Monoclinic Cu4SnPbS6 from first principles

This crystal was built from Cu2SnTe3 (Imm2) by replacing 50% of the Sn by Pb in an ordered pattern, then replacing Te by S.

Our DFT code relaxed the cell in r2SCAN, with our DFT code's soft PAW datasets, plane waves to 500 eV, Gaussian smearing of 0.1 eV. A copy was also relaxed with PBEsol (our DFT code) and the machine-learned potential PET-OMat-S.

Computing times, on virtual CPUs of a shared AMD EPYC server
Method | k-points | One run
r2SCAN (our DFT code) | 4×5×5 | 98 s on 1 CPU
PBEsol (our DFT code) | 4×5×5 | 65 s on 1 CPU
r2SCAN+rVV10 (VASP) | 4×5×5 | not given
HSE06 (our DFT code) | 4×5×5 | 1.8 min on 6 CPUs
PET-OMat-S | n/a | under 1 s on 1 CPU
One run is the wall time to compute the 12-atom cell from scratch, at fixed geometry with those k-points, plus any analysis of its bands, orbitals and charges, which differs between methods.

The formation energy's elemental references include the S8 molecule. The density of states is a broadened average over interpolated bands, and can be 20% or more from the value at the Fermi level itself.

Formation energy (eV/atom): r2SCAN gives −0.396, PBEsol gives −0.319, PET-OMat-S gives −0.293
Volume per atom (Å³): r2SCAN gives 20.60, PBEsol gives 20.06, PET-OMat-S gives 21.03
Bulk modulus (GPa): PBEsol gives 74, PET-OMat-S gives 61
Density of states within 0.4 eV of E_F (states/eV per atom): r2SCAN gives 0.39, PBEsol gives 0.40

It has no band gap in r2SCAN, and the states at the Fermi level are mainly S p and Cu d.

At 0 K, r2SCAN finds no imaginary vibration at the zone centre.

data_Cu4SnPbS6
_symmetry_space_group_name_H-M 'Cm'
_symmetry_Int_Tables_number 8
_cell_length_a 6.665
_cell_length_b 11.716
_cell_length_c 6.651
_cell_angle_alpha 90
_cell_angle_beta 107.86
_cell_angle_gamma 90
loop_
_atom_site_label
_atom_site_fract_x
_atom_site_fract_y
_atom_site_fract_z
Cu1 0.4988 0.172 0.9965
Cu2 0.0051 0.1745 0.5031
Pb1 0.0142 0 0.9792
Sn1 0.5074 0 0.4906
S1 0.5897 0 0.8791
S2 0.1193 0 0.4049
S3 0.1466 0.1895 0.858
S4 0.1368 0.3276 0.3629